Relaxed structures: Si2N2O

A uniaxial stress strained Si2N2O along [100]. Positive strain is tensile. The atoms and the rest of the lattice relaxed, so that the only stress is the imposed one.

Si2N2O (Cmc21), -2% uniaxial strain along [100], relaxed in PBE (VASP):
{"group": "Cmc2_1", "cell": {"a": 8.786, "b": 5.582, "c": 4.907}, "sites": [["N", "8b", 0.2189, 0.1235, 0.1158], ["O", "4a", 0, 0.2124, 0.7181], ["Si", "8b", 0.1787, 0.149, 0.7715]]}
